Relaxed structures: Al2PAs

Films of Al2PAs with (11-20) faces were cut to different thicknesses. Each has the bulk's composition, and bare surfaces. Indices refer to the conventional cell of the ordered crystal (R-3m). On the cubic axes of the simpler crystal in which P and As aren't told apart, (11-20) is of the type {110}. The in-plane lattice was held at the bulk's, and all atoms relaxed.

The (11-20) surface of Al2PAs (R-3m), 5.5 Å film, relaxed in PBE:
12
Lattice="6.4416 0 0 -2.053 5.9548 0 0 0 16.6365" pbc="T T F"
As -1.026 2.977 6.433
P 3.221 0 6.495
Al 1.199 1.478 6.609
Al 3.189 4.477 6.609
As 0 0 8.318
Al 4.232 1.451 8.318
P 2.194 2.977 8.318
Al 0.156 4.504 8.318
Al 1.199 1.478 10.028
Al 3.189 4.477 10.028
P 3.221 0 10.141
As -1.026 2.977 10.204

The (11-20) surface of Al2PAs (R-3m), 9.1 Å film, relaxed in PBE:
20
Lattice="6.4416 0 0 -2.053 5.9548 0 0 0 20.2731" pbc="T T F"
As -1.026 2.977 6.384
P 3.221 0 6.453
Al 1.178 1.466 6.672
Al 3.211 4.489 6.672
Al 4.25 1.469 8.145
Al 0.139 4.485 8.145
As 0 0 8.326
P 2.194 2.977 8.294
P 3.221 0 10.137
Al 1.201 1.517 10.137
As -1.026 2.977 10.137
Al 3.187 4.438 10.137
As 0 0 11.947
P 2.194 2.977 11.979
Al 4.25 1.469 12.128
Al 0.139 4.485 12.128
Al 1.178 1.466 13.601
Al 3.211 4.489 13.601
P 3.221 0 13.82
As -1.026 2.977 13.889

The (11-20) surface of Al2PAs (R-3m), 12.7 Å film, relaxed in PBE:
28
Lattice="6.4416 0 0 -2.053 5.9548 0 0 0 23.9096" pbc="T T F"
As -1.026 2.977 6.391
P 3.221 0 6.456
Al 1.183 1.469 6.678
Al 3.206 4.486 6.678
Al 4.249 1.471 8.133
Al 0.14 4.484 8.133
As 0 0 8.312
P 2.194 2.977 8.289
P 3.221 0 10.115
As -1.026 2.977 10.106
Al 1.183 1.508 10.194
Al 3.206 4.447 10.194
As 0 0 11.955
Al 4.232 1.447 11.955
P 2.194 2.977 11.955
Al 0.157 4.508 11.955
Al 1.183 1.508 13.715
Al 3.206 4.447 13.715
P 3.221 0 13.795
As -1.026 2.977 13.804
As 0 0 15.597
P 2.194 2.977 15.621
Al 4.249 1.471 15.777
Al 0.14 4.484 15.777
Al 1.183 1.469 17.232
Al 3.206 4.486 17.232
P 3.221 0 17.454
As -1.026 2.977 17.518

The (11-20) surface of Al2PAs (R-3m), 16.4 Å film, relaxed in PBE:
36
Lattice="6.4416 0 0 -2.053 5.9548 0 0 0 27.5462" pbc="T T F"
P 3.221 0 6.449
As -1.026 2.977 6.378
Al 1.179 1.464 6.687
Al 3.209 4.49 6.687
Al 4.252 1.477 8.106
Al 0.136 4.478 8.106
As 0 0 8.331
P 2.194 2.977 8.292
P 3.221 0 10.11
As -1.026 2.977 10.11
Al 1.189 1.512 10.204
Al 3.2 4.442 10.204
Al 4.224 1.446 11.911
Al 0.164 4.508 11.911
As 0 0 11.963
P 2.194 2.977 11.959
P 3.221 0 13.773
Al 1.178 1.511 13.773
As -1.026 2.977 13.773
Al 3.211 4.444 13.773
As 0 0 15.584
Al 4.224 1.446 15.635
P 2.194 2.977 15.587
Al 0.164 4.508 15.635
Al 1.189 1.512 17.342
Al 3.2 4.442 17.342
P 3.221 0 17.436
As -1.026 2.977 17.437
As 0 0 19.215
P 2.194 2.977 19.254
Al 4.252 1.477 19.441
Al 0.136 4.478 19.441
Al 1.179 1.464 20.859
Al 3.209 4.49 20.859
P 3.221 0 21.097
As -1.026 2.977 21.168
